Relaxed structures: MnP4

In MnP4, one Mn atom in 8 (site 2 of 2) was replaced by Fe or Ru. All runs used one cell of 40 atoms, in which the atoms and the lattice relaxed.

MnP4 (Cc), relaxed in r2SCAN:
{"group": "Cc", "cell": {"a": 5.096, "b": 10.504, "c": 10.859, "beta": 93.81}, "sites": [["Mn", "4a", 0.2814, 0.2723, 0.278], ["Mn", "4a", 0.4998, 0.4, 0.4998], ["P", "4a", 0.0748, 0.0723, 0.8031], ["P", "4a", 0.0863, 0.3801, 0.7885], ["P", "4a", 0.1964, 0.2467, 0.4787], ["P", "4a", 0.2112, 0.4445, 0.9782], ["P", "4a", 0.3045, 0.2533, 0.0592], ["P", "4a", 0.3125, 0.0503, 0.5424], ["P", "4a", 0.4695, 0.0817, 0.7374], ["P", "4a", 0.4812, 0.3843, 0.7123]]}

MnP4 (Cc), relaxed in PBEsol:
{"group": "Cc", "cell": {"a": 5.06, "b": 10.437, "c": 10.749, "beta": 93.93}, "sites": [["Mn", "4a", 0.2816, 0.2739, 0.2784], ["Mn", "4a", 0.4997, 0.3989, 0.4997], ["P", "4a", 0.0753, 0.0706, 0.8028], ["P", "4a", 0.0863, 0.3769, 0.7881], ["P", "4a", 0.1947, 0.2463, 0.4789], ["P", "4a", 0.2124, 0.446, 0.9783], ["P", "4a", 0.3009, 0.2534, 0.0612], ["P", "4a", 0.3096, 0.0481, 0.5415], ["P", "4a", 0.4733, 0.0802, 0.7371], ["P", "4a", 0.4837, 0.3811, 0.7113]]}

MnP4 (Cc), relaxed in r2SCAN+rVV10:
{"group": "Cc", "cell": {"a": 5.087, "b": 10.482, "c": 10.83, "beta": 93.86}, "sites": [["Mn", "4a", 0.2813, 0.2724, 0.278], ["Mn", "4a", 0.4998, 0.3997, 0.4997], ["P", "4a", 0.075, 0.0722, 0.803], ["P", "4a", 0.0864, 0.3797, 0.7884], ["P", "4a", 0.1961, 0.2465, 0.4788], ["P", "4a", 0.2113, 0.4448, 0.9782], ["P", "4a", 0.3044, 0.2534, 0.0594], ["P", "4a", 0.3121, 0.0498, 0.5423], ["P", "4a", 0.4699, 0.0816, 0.7374], ["P", "4a", 0.4812, 0.3839, 0.7122]]}

Fe substituting for Mn (site 2 of 2) in MnP4 (Cc), 1 in 8, spin-polarized, relaxed in r2SCAN:
40
Lattice="2.5532 5.2515 0.0306 -7.6299 5.2375 0.0093 4.4043 0.0578 10.9015" pbc="T T T"
Mn 0.001 1.027 0.013
P -6.178 4.618 0.25
P -1.101 4.644 0.239
P -6.101 7.88 0.247
P -3.589 2.591 0.259
P -3.016 6.072 2.123
P 2.051 6.045 2.183
P -0.572 4.037 2.318
Mn 0.977 2.428 2.431
P -3.089 9.282 2.364
Fe -1.525 7.737 2.584
P -5.068 6.157 2.865
P -0.001 6.153 2.919
P -2.62 4.117 3.165
P 2.462 4.071 3.174
P 0.7 2.624 4.811
P -1.833 7.88 4.873
P -4.433 5.81 4.994
P 0.656 5.809 5.025
Mn -2.878 4.241 5.471
Mn 2.212 4.23 5.469
P -1.354 2.626 5.683
P -1.421 5.866 5.728
P 3.673 5.864 5.709
P -3.89 7.863 5.723
P -3.409 4.517 7.604
P 1.678 4.511 7.598
P 1.609 1.284 7.744
P -0.927 6.529 7.79
Mn 3.155 2.884 7.89
Mn 0.616 8.136 7.888
P -0.378 4.397 8.319
P 4.716 4.425 8.339
P -2.993 6.483 8.612
P 2.087 6.482 8.56
P 2.878 2.678 10.291
P 0.343 7.921 10.267
P 0.286 4.691 10.432
P 5.385 4.758 10.453
Mn 1.831 6.284 10.834

Fe substituting for Mn (site 2 of 2) in MnP4 (Cc), 1 in 8, spin-polarized, relaxed in r2SCAN+rVV10:
40
Lattice="2.5486 5.2401 0.0291 -7.6175 5.2267 0.0119 4.3927 0.0567 10.8677" pbc="T T T"
Mn 0.001 1.028 0.012
P -1.099 4.637 0.239
P -6.089 7.865 0.247
P -3.581 2.587 0.26
P -6.168 4.612 0.25
P -3.014 6.058 2.118
P 2.045 6.029 2.176
P -0.573 4.023 2.313
Mn 0.974 2.42 2.422
P -3.086 9.257 2.359
Fe -1.525 7.717 2.573
P -5.063 6.142 2.858
P -0.005 6.138 2.909
P -2.618 4.102 3.157
P 2.455 4.056 3.164
P 0.698 2.617 4.794
P -1.831 7.862 4.857
P -4.426 5.793 4.982
P 0.654 5.792 5.011
Mn -2.876 4.229 5.456
Mn 2.206 4.218 5.452
P -1.352 2.619 5.666
P 3.664 5.847 5.69
P -1.421 5.85 5.711
P -3.885 7.845 5.706
P -3.408 4.509 7.583
P 1.671 4.503 7.576
P 1.602 1.286 7.721
P -0.929 6.519 7.769
Mn 3.146 2.88 7.865
Mn 0.611 8.12 7.863
P -0.383 4.388 8.295
P 4.702 4.416 8.312
P 2.079 6.472 8.535
P -2.993 6.473 8.588
P 0.34 7.905 10.233
P 2.871 2.673 10.257
P 0.284 4.686 10.404
P 5.374 4.751 10.422
Mn 1.824 6.274 10.802

Ru substituting for Mn (site 2 of 2) in MnP4 (Cc), 1 in 8, spin-polarized, relaxed in r2SCAN:
40
Lattice="2.5603 5.2767 0.0342 -7.6613 5.2676 -0.0008 4.4352 0.056 10.9475" pbc="T T T"
P -3.602 2.603 0.18
P -6.212 4.65 0.226
P -1.112 4.662 0.236
P -6.134 7.923 0.238
P -3.074 6.053 2.103
P 2.072 6.071 2.191
P -0.563 4.056 2.326
Mn 0.984 2.445 2.447
P -3.155 9.376 2.356
Ru -1.536 7.769 2.581
P 0.048 6.138 2.941
P -5.1 6.193 2.873
P 2.463 4.101 3.189
P -2.592 4.171 3.196
P 0.713 2.638 4.841
P -1.836 7.926 4.948
P -4.439 5.848 5.011
P 0.673 5.838 5.058
Mn -2.873 4.275 5.506
Mn 2.233 4.252 5.497
P -1.35 2.644 5.709
P 3.699 5.894 5.74
P -1.411 5.902 5.765
P -3.903 7.906 5.754
P -3.41 4.543 7.636
P 1.694 4.531 7.629
P 1.625 1.288 7.776
P -0.919 6.558 7.824
Mn 3.174 2.9 7.927
Mn 0.626 8.178 7.921
P -0.372 4.422 8.344
P 4.744 4.446 8.375
P -2.997 6.517 8.635
P 2.1 6.509 8.588
P 2.907 2.692 10.315
P 0.35 7.961 10.307
P 0.291 4.713 10.45
P 5.409 4.774 10.495
Mn 4.428 1.088 10.948
Mn 1.842 6.303 10.863

Ru substituting for Mn (site 2 of 2) in MnP4 (Cc), 1 in 8, spin-polarized, relaxed in PBEsol:
40
Lattice="2.5393 5.2395 0.0253 -7.6111 5.2364 0.0078 4.386 0.0442 10.8166" pbc="T T T"
Mn -0.004 1.041 0.005
P -3.567 2.598 0.164
P -6.176 4.645 0.224
P -1.109 4.648 0.231
P -6.084 7.879 0.238
P -3.075 5.975 2.077
P 2.05 6.004 2.16
P -0.564 3.984 2.298
P -3.156 9.279 2.326
Mn 0.967 2.401 2.405
Ru -1.546 7.678 2.517
P -5.097 6.13 2.848
P 0.024 6.063 2.902
P 2.416 4.027 3.156
P -2.593 4.101 3.176
P 0.717 2.613 4.758
P -1.819 7.869 4.872
P -4.408 5.784 4.968
P 0.669 5.771 5.006
Mn -2.866 4.231 5.444
Mn 2.204 4.205 5.428
P -1.343 2.619 5.645
P -1.421 5.842 5.697
P 3.651 5.832 5.664
P -3.883 7.847 5.692
P 1.665 4.515 7.543
P -3.405 4.528 7.558
P 1.6 1.31 7.69
P -0.928 6.544 7.739
Mn 3.136 2.894 7.828
Mn 0.601 8.135 7.822
P -0.403 4.407 8.251
P 4.675 4.427 8.273
P 2.055 6.495 8.505
P -3.007 6.507 8.55
P 2.893 2.667 10.166
P 0.351 7.903 10.162
P 0.292 4.711 10.339
P 5.37 4.759 10.377
Mn 1.817 6.272 10.749

Ru substituting for Mn (site 2 of 2) in MnP4 (Cc), 1 in 8, spin-polarized, relaxed in r2SCAN+rVV10:
40
Lattice="2.5549 5.2637 0.0312 -7.6479 5.2558 0.0024 4.4206 0.0526 10.91" pbc="T T T"
Mn -0.005 1.035 0.005
P -3.593 2.599 0.179
P -6.201 4.644 0.228
P -1.11 4.656 0.235
P -6.122 7.908 0.239
P -3.074 6.033 2.095
P 2.066 6.052 2.183
P -0.564 4.039 2.317
P -3.155 9.347 2.349
Mn 0.978 2.433 2.433
Ru -1.537 7.745 2.569
P 0.044 6.118 2.93
P -5.097 6.174 2.865
P 2.452 4.081 3.177
P -2.59 4.155 3.189
P 0.709 2.629 4.819
P -1.837 7.905 4.931
P -4.433 5.828 4.997
P 0.669 5.816 5.043
Mn 2.225 4.237 5.477
Mn -2.872 4.261 5.489
P -1.35 2.635 5.689
P -1.413 5.883 5.746
P 3.687 5.875 5.717
P -3.899 7.885 5.736
P -3.41 4.534 7.614
P 1.685 4.52 7.604
P 1.617 1.289 7.751
P -0.922 6.546 7.801
Mn 3.164 2.894 7.899
Mn 0.619 8.159 7.893
P -0.379 4.411 8.316
P 4.728 4.436 8.345
P -2.997 6.506 8.611
P 2.09 6.497 8.559
P 2.898 2.685 10.277
P 0.344 7.941 10.269
P 0.286 4.705 10.418
P 5.395 4.768 10.461
Mn 1.833 6.289 10.827
